Relaxed structures: Ba2MgAu4Si3

In Ba2MgAu4Si3, one Si atom in 12 (4-fold site) was replaced by Al or As. All runs used one cell of 40 atoms, in which the atoms and the lattice relaxed.

Ba2MgAu4Si3 (P-4m2), relaxed in r2SCAN:
{"group": "P-4m2", "cell": {"a": 4.55, "c": 10.58}, "sites": [["Au", "1c", 0.5, 0.5, 0.5], ["Au", "1d", 0, 0, 0.5], ["Au", "2g", 0, 0.5, 0.8678], ["Ba", "2g", 0, 0.5, 0.2563], ["Mg", "1a", 0, 0, 0], ["Si", "1b", 0.5, 0.5, 0], ["Si", "2g", 0, 0.5, 0.6234]]}

Ba2MgAu4Si3 (P-4m2), relaxed in PBEsol:
{"group": "P-4m2", "cell": {"a": 4.51, "c": 10.449}, "sites": [["Au", "1c", 0.5, 0.5, 0.5], ["Au", "1d", 0, 0, 0.5], ["Au", "2g", 0, 0.5, 0.8669], ["Ba", "2g", 0, 0.5, 0.2552], ["Mg", "1a", 0, 0, 0], ["Si", "1b", 0.5, 0.5, 0], ["Si", "2g", 0, 0.5, 0.6237]]}

Ba2MgAu4Si3 (P-4m2), relaxed in r2SCAN+D3(BJ):
{"group": "P-4m2", "cell": {"a": 4.523, "c": 10.501}, "sites": [["Au", "1c", 0.5, 0.5, 0.5], ["Au", "1d", 0, 0, 0.5], ["Au", "2g", 0, 0.5, 0.8679], ["Ba", "2g", 0, 0.5, 0.2555], ["Mg", "1a", 0, 0, 0], ["Si", "1b", 0.5, 0.5, 0], ["Si", "2g", 0, 0.5, 0.6239]]}

Al substituting for Si (4-fold site) in Ba2MgAu4Si3 (P-4m2), 1 in 12, relaxed in r2SCAN:
{"group": "I-4m2", "cell": {"a": 9.143, "c": 21.078}, "sites": [["Al", "2a", 0, 0, 0], ["Au", "2c", 0, 0.5, 0.25], ["Au", "2d", 0, 0.5, 0.75], ["Au", "4e", 0, 0, 0.2504], ["Au", "8h", 0.2496, 0.2504, 0.25], ["Au", "8i", 0, 0.25, 0.565], ["Au", "8i", 0, 0.2524, 0.0675], ["Ba", "8i", 0, 0.2492, 0.3721], ["Ba", "8i", 0, 0.253, 0.8708], ["Mg", "8g", 0.2476, 0.2476, 0], ["Si", "2b", 0, 0, 0.5], ["Si", "4f", 0, 0.5, 0.0003], ["Si", "8i", 0, 0.2485, 0.1885], ["Si", "8i", 0, 0.2488, 0.6882]]}

Al substituting for Si (4-fold site) in Ba2MgAu4Si3 (P-4m2), 1 in 12, relaxed in PBEsol:
{"group": "I-4m2", "cell": {"a": 9.056, "c": 20.844}, "sites": [["Al", "2a", 0, 0, 0], ["Au", "2c", 0, 0.5, 0.25], ["Au", "2d", 0, 0.5, 0.75], ["Au", "4e", 0, 0, 0.2504], ["Au", "8h", 0.2499, 0.2501, 0.25], ["Au", "8i", 0, 0.25, 0.5657], ["Au", "8i", 0, 0.2539, 0.068], ["Ba", "8i", 0, 0.249, 0.3725], ["Ba", "8i", 0, 0.2526, 0.8714], ["Mg", "8g", 0.2479, 0.2479, 0], ["Si", "2b", 0, 0, 0.5], ["Si", "4f", 0, 0.5, 0.0001], ["Si", "8i", 0, 0.2486, 0.1886], ["Si", "8i", 0, 0.2491, 0.688]]}

Al substituting for Si (4-fold site) in Ba2MgAu4Si3 (P-4m2), 1 in 12, relaxed in r2SCAN+D3(BJ):
{"group": "I-4m2", "cell": {"a": 9.085, "c": 20.933}, "sites": [["Al", "2a", 0, 0, 0], ["Au", "2c", 0, 0.5, 0.25], ["Au", "2d", 0, 0.5, 0.75], ["Au", "4e", 0, 0, 0.2504], ["Au", "8h", 0.2497, 0.2503, 0.25], ["Au", "8i", 0, 0.25, 0.5652], ["Au", "8i", 0, 0.2526, 0.0675], ["Ba", "8i", 0, 0.2492, 0.3724], ["Ba", "8i", 0, 0.2528, 0.8712], ["Mg", "8g", 0.2478, 0.2478, 0], ["Si", "2b", 0, 0, 0.5], ["Si", "4f", 0, 0.5, 0.0002], ["Si", "8i", 0, 0.2486, 0.1884], ["Si", "8i", 0, 0.2489, 0.688]]}

As substituting for Si (4-fold site) in Ba2MgAu4Si3 (P-4m2), 1 in 12, relaxed in r2SCAN:
{"group": "I-4m2", "cell": {"a": 9.098, "c": 21.319}, "sites": [["As", "2a", 0, 0, 0], ["Au", "2c", 0, 0.5, 0.25], ["Au", "2d", 0, 0.5, 0.75], ["Au", "4e", 0, 0, 0.2488], ["Au", "8h", 0.2486, 0.2514, 0.75], ["Au", "8i", 0, 0.2507, 0.566], ["Au", "8i", 0, 0.2706, 0.0701], ["Ba", "8i", 0, 0.2448, 0.3706], ["Ba", "8i", 0, 0.2464, 0.8724], ["Mg", "8g", 0.2489, 0.2489, 0], ["Si", "2b", 0, 0, 0.5], ["Si", "4f", 0, 0.5, 0.5019], ["Si", "8i", 0, 0.251, 0.1897], ["Si", "8i", 0, 0.2529, 0.6884]]}

As substituting for Si (4-fold site) in Ba2MgAu4Si3 (P-4m2), 1 in 12, relaxed in PBEsol:
{"group": "I-4m2", "cell": {"a": 9.015, "c": 21.059}, "sites": [["As", "2a", 0, 0, 0], ["Au", "2c", 0, 0.5, 0.25], ["Au", "2d", 0, 0.5, 0.75], ["Au", "4e", 0, 0, 0.2494], ["Au", "8h", 0.2489, 0.2511, 0.75], ["Au", "8i", 0, 0.2505, 0.5667], ["Au", "8i", 0, 0.2678, 0.07], ["Ba", "8i", 0, 0.2458, 0.3714], ["Ba", "8i", 0, 0.2468, 0.8727], ["Mg", "8g", 0.2492, 0.2492, 0], ["Si", "2b", 0, 0, 0.5], ["Si", "4f", 0, 0.5, 0.502], ["Si", "8i", 0, 0.2507, 0.1895], ["Si", "8i", 0, 0.2521, 0.6881]]}

As substituting for Si (4-fold site) in Ba2MgAu4Si3 (P-4m2), 1 in 12, relaxed in r2SCAN+D3(BJ):
{"group": "I-4m2", "cell": {"a": 9.039, "c": 21.179}, "sites": [["As", "2a", 0, 0, 0], ["Au", "2c", 0, 0.5, 0.25], ["Au", "2d", 0, 0.5, 0.75], ["Au", "4e", 0, 0, 0.2491], ["Au", "8h", 0.2486, 0.2514, 0.75], ["Au", "8i", 0, 0.2504, 0.5659], ["Au", "8i", 0, 0.2695, 0.0702], ["Ba", "8i", 0, 0.2451, 0.3712], ["Ba", "8i", 0, 0.2465, 0.8727], ["Mg", "8g", 0.2487, 0.2487, 0], ["Si", "2b", 0, 0, 0.5], ["Si", "4f", 0, 0.5, 0.502], ["Si", "8i", 0, 0.2508, 0.1896], ["Si", "8i", 0, 0.2527, 0.6879]]}
